Computed properties of YAu3 (Pm-3m)

YAu3 was built from YPt3 (Pm-3m) by replacing Pt by Al, then replacing Al by Au.

The geometry is from PBEsol (VASP, 450 eV cutoff) under symmetry constraints. Values from the machine-learned potential PET-OMat-S, r2SCAN (VASP) and LDA (GPAW) follow a separate relaxation.

Computing times, on virtual CPUs of a shared Intel Xeon server
Method | k-points | One run
PBEsol (VASP) | 8×8×8 | not given
LDA (GPAW) | 8×8×8 | 42 s on 2 CPUs
r2SCAN (VASP) | 8×8×8 | not given
PET-OMat-S | n/a | under 1 s on 1 CPU
One run is the wall time to compute the 4-atom cell from scratch, at fixed geometry with those k-points, plus any analysis of its bands, orbitals and charges, which differs between methods.

A machine-learned potential finds that this structure, once disturbed, distorts and gains at least 25 meV per atom. PBEsol: This metal's shear constants change too much with the k-mesh or smearing to give. The Fermi velocity is from interpolated bands, which at times puts it 10 to 20% too low. The density of states is a broadened average over interpolated bands, and can be 20% or more from the value at the Fermi level itself.

Cubic, Pm-3m (No. 221), with a = 4.275 Å
Y 1a (0, 0, 0)
Au 3c (0, 1/2, 1/2)

Property | PBEsol | PET-OMat-S | r2SCAN | LDA
Formation energy (eV/atom) | −0.539 | −0.584 | n/a | −0.586
Volume per atom (Å³) | 19.53 | 20.71 | 20.25 | 19.12
Bulk modulus (GPa) | 119 | 111 | 109 | 132
Density of states at E_F (states/eV per atom) | 0.53 | n/a | 0.46 | 0.53
Highest phonon at Γ (cm⁻¹) | 151 | 145 | n/a | 155
Mean Fermi velocity (10⁵ m/s) | 7.0 | n/a | 7.7 | 6.9

It has no band gap in PBEsol.

At 0 K, PBEsol finds no imaginary vibration at the zone centre.